Ti4Hf4CN7 (Amm2)

This crystal was derived from Ti4V4CN7 (Amm2; itself made from TiN by substitution) by replacing V by Hf.

How was it computed?
We optimised the atoms and lattice with plane-wave PBEsol in GPAW, keeping the symmetry. For comparison we relaxed it with the machine-learned potential MACE-MPA-0.

Computing times, on virtual CPUs of a shared server
Method | k-points | One run
PBEsol (GPAW) | 7×5×5 | 4.1 min on 8 CPUs
MACE-MPA-0 | n/a | 1.4 s on 1 CPU
One run is the wall time to compute the 16-atom cell from scratch, at fixed geometry with those k-points, plus any analysis of its bands, orbitals and charges, which differs between methods.

The formation energy's elemental references include diamond-cubic C. The density of states is a broadened average over interpolated bands, and can be 20% or more from the value at the Fermi level itself.

What does the calculation predict?
Method | Formation energy (eV/atom) | Volume per atom (Å³) | Bulk modulus (GPa) | Density of states within 0.4 eV of E_F (states/eV per atom)
PBEsol | −1.776 | 10.59 | n/a | 0.33
MACE-MPA-0 | −1.701 | 10.82 | 263 | n/a

It has no band gap in PBEsol, and the states at the Fermi level are mainly Ti d and Hf d.

What is known of its stability?
At 0 K, MACE-MPA-0 finds no imaginary vibration in a supercell of 32 atoms.

Where are the atoms?
{"space_group": "Amm2 (No. 38)", "abc_angstrom": [4.389, 8.786, 8.787], "angles": [90, 90, 90], "sites": [["C", "2a", 0, 0, 0.2451], ["N", "4e", 0.5, 0.2478, 0.2501], ["N", "2b", 0.5, 0, 0.0028], ["N", "4d", 0, 0.2533, 0.4996], ["N", "2b", 0.5, 0, 0.4992], ["N", "2a", 0, 0, 0.7531], ["Ti", "2a", 0, 0, 0.0055], ["Ti", "4d", 0, 0.2399, 0.2487], ["Ti", "2b", 0.5, 0, 0.2462], ["Hf", "4e", 0.5, 0.2467, 0.0006], ["Hf", "2a", 0, 0, 0.4964], ["Hf", "2b", 0.5, 0, 0.7537]]}